Relaxed structures: Co3AlC

The amount of Si in Co3AlC was varied, by putting it in place of one Al atom in cells of 40 and 20 atoms. In each cell the atoms and the lattice relaxed.

Co3AlC (Pm-3m), relaxed in r2SCAN (our DFT code):
{"group": "Pm-3m", "cell": {"a": 3.686}, "sites": [["Al", "1a", 0, 0, 0], ["C", "1b", 0.5, 0.5, 0.5], ["Co", "3c", 0, 0.5, 0.5]]}

Co3AlC (Pm-3m), relaxed in SOGGA (VASP):
{"group": "Pm-3m", "cell": {"a": 3.671}, "sites": [["Al", "1a", 0, 0, 0], ["C", "1b", 0.5, 0.5, 0.5], ["Co", "3c", 0, 0.5, 0.5]]}

Co3AlC (Pm-3m), relaxed in optB86b-vdW (VASP):
{"group": "Pm-3m", "cell": {"a": 3.702}, "sites": [["Al", "1a", 0, 0, 0], ["C", "1b", 0.5, 0.5, 0.5], ["Co", "3c", 0, 0.5, 0.5]]}

Co3AlC (Pm-3m), relaxed in r2SCAN+rVV10 (our DFT code):
{"group": "Pm-3m", "cell": {"a": 3.678}, "sites": [["Al", "1a", 0, 0, 0], ["C", "1b", 0.5, 0.5, 0.5], ["Co", "3c", 0, 0.5, 0.5]]}

Co3AlC (Pm-3m), relaxed in HSE06 (our DFT code):
{"group": "Pm-3m", "cell": {"a": 3.66}, "sites": [["Al", "1a", 0, 0, 0], ["C", "1b", 0.5, 0.5, 0.5], ["Co", "3c", 0, 0.5, 0.5]]}

Co3AlC (Pm-3m), relaxed in LDA (CP2K):
{"group": "Pm-3m", "cell": {"a": 3.649}, "sites": [["Al", "1a", 0, 0, 0], ["C", "1b", 0.5, 0.5, 0.5], ["Co", "3c", 0, 0.5, 0.5]]}

Si substituting for Al in Co3AlC (Pm-3m), 12.5% Si, relaxed in r2SCAN (our DFT code):
{"group": "Pm-3m", "cell": {"a": 7.365}, "sites": [["Al", "1b", 0.5, 0.5, 0.5], ["Al", "3c", 0, 0.5, 0.5], ["Al", "3d", 0, 0, 0.5], ["C", "8g", 0.2507, 0.2507, 0.2507], ["Co", "12i", 0, 0.2448, 0.2448], ["Co", "12j", 0.2481, 0.2481, 0.5], ["Si", "1a", 0, 0, 0]]}

Si substituting for Al in Co3AlC (Pm-3m), 12.5% Si, relaxed in PBEsol (our DFT code):
{"group": "Pm-3m", "cell": {"a": 7.351}, "sites": [["Al", "1b", 0.5, 0.5, 0.5], ["Al", "3c", 0, 0.5, 0.5], ["Al", "3d", 0, 0, 0.5], ["C", "8g", 0.2506, 0.2506, 0.2506], ["Co", "12i", 0, 0.2448, 0.2448], ["Co", "12j", 0.2482, 0.2482, 0.5], ["Si", "1a", 0, 0, 0]]}

Si substituting for Al in Co3AlC (Pm-3m), 12.5% Si, relaxed in SOGGA (VASP):
{"group": "Pm-3m", "cell": {"a": 7.335}, "sites": [["Al", "1b", 0.5, 0.5, 0.5], ["Al", "3c", 0, 0.5, 0.5], ["Al", "3d", 0, 0, 0.5], ["C", "8g", 0.2506, 0.2506, 0.2506], ["Co", "12i", 0, 0.2448, 0.2448], ["Co", "12j", 0.2481, 0.2481, 0.5], ["Si", "1a", 0, 0, 0]]}

Si substituting for Al in Co3AlC (Pm-3m), 12.5% Si, relaxed in optB86b-vdW (VASP):
{"group": "Pm-3m", "cell": {"a": 7.399}, "sites": [["Al", "1b", 0.5, 0.5, 0.5], ["Al", "3c", 0, 0.5, 0.5], ["Al", "3d", 0, 0, 0.5], ["C", "8g", 0.2507, 0.2507, 0.2507], ["Co", "12i", 0, 0.245, 0.245], ["Co", "12j", 0.2481, 0.2481, 0.5], ["Si", "1a", 0, 0, 0]]}

Si substituting for Al in Co3AlC (Pm-3m), 12.5% Si, relaxed in r2SCAN+rVV10 (our DFT code):
{"group": "Pm-3m", "cell": {"a": 7.349}, "sites": [["Al", "1b", 0.5, 0.5, 0.5], ["Al", "3c", 0, 0.5, 0.5], ["Al", "3d", 0, 0, 0.5], ["C", "8g", 0.2507, 0.2507, 0.2507], ["Co", "12i", 0, 0.2448, 0.2448], ["Co", "12j", 0.2481, 0.2481, 0.5], ["Si", "1a", 0, 0, 0]]}

Si substituting for Al in Co3AlC (Pm-3m), 12.5% Si, relaxed in HSE06 (our DFT code):
{"group": "Pm-3m", "cell": {"a": 7.312}, "sites": [["Al", "1b", 0.5, 0.5, 0.5], ["Al", "3c", 0, 0.5, 0.5], ["Al", "3d", 0, 0, 0.5], ["C", "8g", 0.2506, 0.2506, 0.2506], ["Co", "12i", 0, 0.2452, 0.2452], ["Co", "12j", 0.2484, 0.2484, 0.5], ["Si", "1a", 0, 0, 0]]}

Si substituting for Al in Co3AlC (Pm-3m), 12.5% Si, relaxed in LDA (CP2K):
{"group": "Pm-3m", "cell": {"a": 7.292}, "sites": [["Al", "1b", 0.5, 0.5, 0.5], ["Al", "3c", 0, 0.5, 0.5], ["Al", "3d", 0, 0, 0.5], ["C", "8g", 0.2507, 0.2507, 0.2507], ["Co", "12i", 0, 0.2452, 0.2452], ["Co", "12j", 0.2482, 0.2482, 0.5], ["Si", "1a", 0, 0, 0]]}

Si substituting for Al in Co3AlC (Pm-3m), 25% Si, relaxed in r2SCAN (our DFT code):
{"group": "I4/mmm", "cell": {"a": 7.371, "c": 7.316}, "sites": [["Al", "2a", 0, 0, 0], ["Al", "4c", 0, 0.5, 0], ["C", "8f", 0.25, 0.25, 0.25], ["Co", "8h", 0.219, 0.219, 0.5], ["Co", "16n", 0, 0.2508, 0.2259], ["Si", "2b", 0, 0, 0.5]]}

Si substituting for Al in Co3AlC (Pm-3m), 25% Si, relaxed in PBEsol (our DFT code):
{"group": "I4/mmm", "cell": {"a": 7.356, "c": 7.305}, "sites": [["Al", "2a", 0, 0, 0], ["Al", "4c", 0, 0.5, 0], ["C", "8f", 0.25, 0.25, 0.25], ["Co", "8h", 0.2211, 0.2211, 0.5], ["Co", "16n", 0, 0.2503, 0.2283], ["Si", "2b", 0, 0, 0.5]]}

Si substituting for Al in Co3AlC (Pm-3m), 25% Si, relaxed in SOGGA (VASP):
{"group": "I4/mmm", "cell": {"a": 7.338, "c": 7.297}, "sites": [["Al", "2a", 0, 0, 0], ["Al", "4c", 0, 0.5, 0], ["C", "8f", 0.25, 0.25, 0.25], ["Co", "8h", 0.2234, 0.2234, 0.5], ["Co", "16n", 0, 0.2497, 0.2311], ["Si", "2b", 0, 0, 0.5]]}

Si substituting for Al in Co3AlC (Pm-3m), 25% Si, relaxed in optB86b-vdW (VASP):
{"group": "I4/mmm", "cell": {"a": 7.408, "c": 7.343}, "sites": [["Al", "2a", 0, 0, 0], ["Al", "4c", 0, 0.5, 0], ["C", "8f", 0.25, 0.25, 0.25], ["Co", "8h", 0.2186, 0.2186, 0.5], ["Co", "16n", 0, 0.251, 0.2247], ["Si", "2b", 0, 0, 0.5]]}

Si substituting for Al in Co3AlC (Pm-3m), 25% Si, relaxed in r2SCAN+rVV10 (our DFT code):
{"group": "I4/mmm", "cell": {"a": 7.355, "c": 7.302}, "sites": [["Al", "2a", 0, 0, 0], ["Al", "4c", 0, 0.5, 0], ["C", "8f", 0.25, 0.25, 0.25], ["Co", "8h", 0.2194, 0.2194, 0.5], ["Co", "16n", 0, 0.2507, 0.2262], ["Si", "2b", 0, 0, 0.5]]}

Si substituting for Al in Co3AlC (Pm-3m), 25% Si, relaxed in HSE06 (our DFT code):
{"group": "I4/mmm", "cell": {"a": 7.303, "c": 7.293}, "sites": [["Al", "2a", 0, 0, 0], ["Al", "4c", 0, 0.5, 0], ["C", "8f", 0.25, 0.25, 0.25], ["Co", "8h", 0.2191, 0.2191, 0.5], ["Co", "16n", 0, 0.2509, 0.2268], ["Si", "2b", 0, 0, 0.5]]}

Si substituting for Al in Co3AlC (Pm-3m), 25% Si, relaxed in LDA (CP2K):
{"group": "I4/mmm", "cell": {"a": 7.3, "c": 7.232}, "sites": [["Al", "2a", 0, 0, 0], ["Al", "4c", 0, 0.5, 0], ["C", "8f", 0.25, 0.25, 0.25], ["Co", "8h", 0.2188, 0.2188, 0.5], ["Co", "16n", 0, 0.251, 0.2246], ["Si", "2b", 0, 0, 0.5]]}
